Monoclinic As2STeSe from first principles

This crystal was modelled from Sb2STe2 (R-3m) by replacing 50% of the Te by Se in an ordered pattern, then replacing Sb by As.

How was it computed?
r2SCAN+rVV10: meta-GGA DFT (our DFT code), gave the structure
HSE06: hybrid DFT (our DFT code), at the r2SCAN+rVV10 geometry
rVV10: plane-wave DFT (our DFT code), relaxed for itself

Computing times, on virtual CPUs of a shared AMD EPYC server
Method | k-points | One run
r2SCAN+rVV10 (our DFT code) | 7×4×3 | 71 s on 1 CPU
rVV10 (our DFT code) | 7×4×3 | 48 s on 1 CPU
r2SCAN (our DFT code) | 7×4×3 | 51 s on 1 CPU
MVS (VASP) | 7×4×3 | not given
HSE06 (our DFT code) | 4×2×2 | 82 s on 1 CPU
One run is the wall time to compute the 10-atom cell from scratch, at fixed geometry with those k-points, plus any analysis of its bands, orbitals and charges, which differs between methods.

Spin-orbit coupling is left out of the properties listed below, though the crystal holds Te. The formation energy's elemental references include the S8 molecule.

What does the calculation predict?
Property | r2SCAN+rVV10 | HSE06 | rVV10
Band gap (eV) | 0.54 | 0.81 | 0.25
Formation energy (eV/atom) | −0.092 | n/a | −0.116
Volume per atom (Å³) | 23.94 | n/a | 25.07
Bulk modulus (GPa) | n/a | n/a | 39
Harmonic-mean electron mass (m_e) | 0.126 | n/a | n/a

In r2SCAN+rVV10 the gap is direct; the valence edge is mainly Te p, Se p and As s; the conduction edge is mainly As p.

What is known of its stability?
At 0 K, r2SCAN+rVV10 finds it unstable, with imaginary vibration at the zone centre (down to 62i cm⁻¹).

Where are the atoms?
The crystal is monoclinic (P2/m). Its primitive cell in extended XYZ format, in Å:
10
Lattice="3.8133 0 0 0 6.5843 0.0979 0 -2.066 9.506" pbc="T T T"
S 0 0 0
S 1.907 3.292 0.049
As 1.907 5.44 1.633
As 0 2.209 1.678
As 0 2.309 7.925
As 1.907 -0.921 7.971
Se 0 0.164 6.52
Se 0 4.355 3.084
Te 1.907 3.474 6.304
Te 1.907 1.044 3.3

Te has 3 As at 2.76 to 2.81 Å.